Crystal record: In4GaB3N8 (P3m1)

In4GaB3N8 was derived from In4GaAl3N8 (P3m1; itself made from AlN by substitution) by replacing Al by B.

r2SCAN: meta-GGA DFT (VASP), gave the structure
HSE06@PBE: hybrid DFT (GPAW), at the r2SCAN geometry
PBEsol: plane-wave DFT (VASP), relaxed for itself

Computing times, on virtual CPUs of a shared Intel Xeon server
Method | k-points | One run
r2SCAN (VASP) | 10×10×2 | not given
PBEsol (VASP) | 10×10×2 | not given
HSE06@PBE (GPAW) | 6×6×1 | 3.3 min on 6 CPUs
One run is the wall time to compute the 16-atom cell from scratch, at fixed geometry with those k-points, plus any analysis of its bands, orbitals and charges, which differs between methods.

A machine-learned potential finds that this structure, once disturbed, distorts and gains at least 234 meV per atom.

The crystal is trigonal, P3m1 (No. 156), with a = 3.156 Å, c = 21.103 Å. Its sites are N 1c (2/3, 1/3, 0.2186), 1b (1/3, 2/3, 0.0708), 1c (2/3, 1/3, 0.4601), 1b (1/3, 2/3, 0.3132), 1c (2/3, 1/3, 0.7294), 1b (1/3, 2/3, 0.5831), 1c (2/3, 1/3, 0.9751), 1b (1/3, 2/3, 0.8788); B 1b (1/3, 2/3, 0.2442), 1c (2/3, 1/3, 0.9043), 1b (1/3, 2/3, 0.0019); Ga 1b (1/3, 2/3, 0.4944); In 1c (2/3, 1/3, 0.1177), 1c (2/3, 1/3, 0.3600), 1c (2/3, 1/3, 0.6308), 1b (1/3, 2/3, 0.7776).

Property | Method and value
Band gap (eV) | r2SCAN gives 0.40, HSE06@PBE gives 1.13, PBEsol gives 0.12
Formation energy (eV/atom) | r2SCAN gives 0.000, PBEsol gives 0.018
Volume per atom (Å³) | r2SCAN gives 11.38, PBEsol gives 11.22
Harmonic-mean electron mass (m_e) | r2SCAN gives 0.137

In r2SCAN the gap is direct; the valence edge is mainly N p; the conduction edge is mainly N s, In s and N p.

At 0 K, the machine-learned potential PET-OMAD-S finds it unstable, with imaginary vibration at the zone centre (down to 178i cm⁻¹).